Relaxed structures: Sr2SnO4

In Sr2SnO4, one O atom in 16 (4-fold site) was replaced by P or S. All runs used one cell of 28 atoms, in which the atoms and the lattice relaxed.

P substituting for O (4-fold site) in Sr2SnO4 (Cmce), 1 in 16, spin-polarized, relaxed in HSE06:
28
Lattice="-2.9529 -6.1739 -0.0099 -5.8803 -0.02 -6.1053 5.8426 0.0208 -6.0641" pbc="T T T"
Sr -0.433 -2.012 -9.594
O -2.944 -2.016 -9.445
Sn -5.914 -6.165 -9.125
Sr -3.047 -4.455 -8.97
O -0.474 -4.2 -8.787
P 1.305 -1.04 -7.712
O -4.44 -0.198 -7.684
O 1.411 -6.084 -7.57
O -1.525 -0.203 -7.556
O -2.812 -4.206 -6.497
Sr -5.925 -4.439 -6.321
O 3.102 -4.096 -6.311
Sr -0.107 -4.24 -6.249
O -6.006 -2.02 -5.987
Sr -2.87 -1.844 -5.988
Sn -3.005 -6.143 -5.889
Sr 3.169 -1.791 -5.789
O -0.386 -1.931 -5.437
O -7.206 -6.141 -4.826
O 1.482 -5.972 -4.54
O -1.475 -5.872 -4.484
O -4.391 -5.501 -4.498
O -2.508 -1.947 -3.451
Sn -5.85 -6.129 -3.187
Sr -0.029 -1.785 -3.02
Sr -2.832 -4.258 -2.825
O 0.053 -4.154 -2.682
Sn -2.913 -6.122 -0.049

P substituting for O (4-fold site) in Sr2SnO4 (Cmce), 1 in 16, spin-polarized, relaxed in PBEsol (doubtful):
28
Lattice="-2.9639 -6.1452 -0.0483 -5.9969 -0.0125 -6.1019 5.8089 0.0094 -5.9169" pbc="T T T"
Sr -0.574 -1.964 -9.411
O -3.086 -2.019 -9.305
Sr -3.134 -4.46 -8.938
O -0.621 -4.193 -8.671
O -4.57 -0.224 -7.625
O 1.376 -6.032 -7.469
P 1.3 -1.267 -7.541
O -1.679 -0.133 -7.485
O -2.839 -4.166 -6.498
Sr -6.064 -4.408 -6.291
Sr -0.213 -4.244 -6.175
O 3.136 -4.078 -6.148
O -6.098 -2.016 -5.961
Sr -3.019 -1.821 -6.023
Sn -3.102 -6.105 -5.935
Sr 3.2 -1.795 -5.638
O -0.518 -1.934 -5.447
O -7.345 -6.133 -4.787
O -1.559 -5.888 -4.464
O 1.429 -5.923 -4.462
O -4.468 -5.423 -4.517
O -2.502 -1.938 -3.516
Sn -5.912 -6.112 -3.192
Sn -0.085 -6.092 -2.993
Sr -0.03 -1.744 -3.008
Sr -2.869 -4.221 -2.824
O -0.063 -4.088 -2.672
Sn -2.919 -6.088 -0.066

P substituting for O (4-fold site) in Sr2SnO4 (Cmce), 1 in 16, spin-polarized, relaxed in r2SCAN:
28
Lattice="-2.9585 -6.2028 -0.0165 -5.907 -0.0192 -6.103 5.8289 0.0263 -6.0232" pbc="T T T"
Sr -0.47 -2.011 -9.553
O -2.997 -2.021 -9.371
Sr -3.071 -4.482 -8.973
O -0.509 -4.215 -8.76
P 1.311 -1.104 -7.681
O 1.399 -6.091 -7.541
O -1.569 -0.176 -7.528
O -2.821 -4.229 -6.487
Sr -5.956 -4.456 -6.305
Sr -0.127 -4.257 -6.208
O 3.077 -4.106 -6.229
O -6.01 -2.027 -6.009
Sr -2.921 -1.851 -6.016
Sn -3.032 -6.176 -5.901
Sr 3.159 -1.794 -5.736
O -0.427 -1.939 -5.434
O -7.242 -6.176 -4.815
O 1.458 -6.012 -4.514
O -1.499 -5.922 -4.475
O -4.411 -5.522 -4.499
O -2.507 -1.954 -3.457
Sn -5.868 -6.158 -3.185
Sn -0.05 -6.16 -3.006
Sr -0.017 -1.778 -3
Sr -2.854 -4.271 -2.825
O 0.033 -4.157 -2.696
O 1.435 -0.144 -1.561
Sn -2.92 -6.146 -0.049

S substituting for O (4-fold site) in Sr2SnO4 (Cmce), 1 in 16, relaxed in HSE06:
28
Lattice="-2.9837 -6.1485 0.0193 -5.918 -0.0046 -5.959 5.9903 0.0074 -6.0299" pbc="T T T"
O -2.837 -2.017 -9.258
Sr -0.309 -1.932 -9.282
Sr -2.913 -4.45 -8.852
O -0.311 -4.192 -8.62
S 1.491 -0.83 -7.54
O -4.437 -0.255 -7.499
O -1.565 -0.121 -7.403
O -2.751 -4.195 -6.384
O 3.256 -4.111 -6.267
Sr -6.007 -4.399 -6.147
Sr -0.107 -4.293 -6.086
Sn -8.854 -6.12 -5.966
Sr -2.899 -1.841 -5.903
Sn -3.068 -6.122 -5.84
Sr 3.325 -1.812 -5.762
O -6.047 -2.001 -5.737
O -0.362 -1.94 -5.473
O -7.308 -6.071 -4.583
O 1.533 -5.921 -4.488
O -1.497 -5.954 -4.429
O -4.409 -5.467 -4.422
O -2.502 -1.923 -3.442
Sn -5.819 -6.105 -3.073
Sn -0.024 -6.138 -2.976
Sr -0.011 -1.779 -3.046
Sr -2.788 -4.245 -2.807
O -0.069 -4.138 -2.69
O -4.399 -6.129 -1.485

S substituting for O (4-fold site) in Sr2SnO4 (Cmce), 1 in 16, relaxed in PBEsol:
28
Lattice="-2.9837 -6.1146 0.009 -5.9373 -0.0054 -5.9811 5.9665 0.0089 -6.0093" pbc="T T T"
O -2.861 -2.028 -9.279
Sr -0.345 -1.911 -9.286
Sr -2.929 -4.431 -8.864
O -0.368 -4.152 -8.607
S 1.468 -0.871 -7.533
O -4.457 -0.29 -7.509
O -1.58 -0.126 -7.421
O -2.75 -4.157 -6.412
O 3.258 -4.07 -6.27
Sr -6.037 -4.377 -6.169
Sr -0.138 -4.272 -6.094
Sn -8.876 -6.086 -5.997
Sn -3.086 -6.089 -5.856
Sr -2.918 -1.83 -5.915
O -6.079 -2.009 -5.75
Sr 3.308 -1.792 -5.745
O -0.394 -1.95 -5.469
O -7.333 -6.04 -4.598
O 1.509 -5.862 -4.486
O -1.514 -5.916 -4.435
O -4.426 -5.392 -4.44
O -2.502 -1.928 -3.462
Sn -5.833 -6.07 -3.09
Sn -0.035 -6.102 -2.978
Sr -0.024 -1.764 -3.049
Sr -2.792 -4.219 -2.811
O -0.106 -4.096 -2.672
O -4.407 -6.086 -1.498

S substituting for O (4-fold site) in Sr2SnO4 (Cmce), 1 in 16, relaxed in r2SCAN:
28
Lattice="-2.9812 -6.1777 0.0168 -5.9153 -0.006 -5.961 5.977 0.0091 -6.0214" pbc="T T T"
Sr -0.314 -1.944 -9.281
O -2.86 -2.03 -9.231
Sr -2.927 -4.469 -8.86
O -0.315 -4.209 -8.628
S 1.482 -0.834 -7.538
O -4.438 -0.223 -7.498
O -1.567 -0.123 -7.402
O -2.759 -4.214 -6.377
O 3.222 -4.123 -6.233
Sr -5.998 -4.42 -6.143
Sr -0.098 -4.31 -6.073
Sn -8.853 -6.149 -5.969
Sr -2.91 -1.853 -5.917
Sn -3.068 -6.155 -5.841
O -6.032 -2.016 -5.764
Sr 3.305 -1.818 -5.749
O -0.362 -1.954 -5.472
O -7.308 -6.109 -4.584
O 1.523 -5.969 -4.484
O -1.495 -5.985 -4.43
O -4.406 -5.498 -4.422
O -2.5 -1.939 -3.442
Sn -5.817 -6.14 -3.076
Sn -0.025 -6.163 -2.975
Sr 0 -1.784 -3.033
Sr -2.796 -4.262 -2.812
O -0.051 -4.152 -2.705
O -4.4 -6.153 -1.486
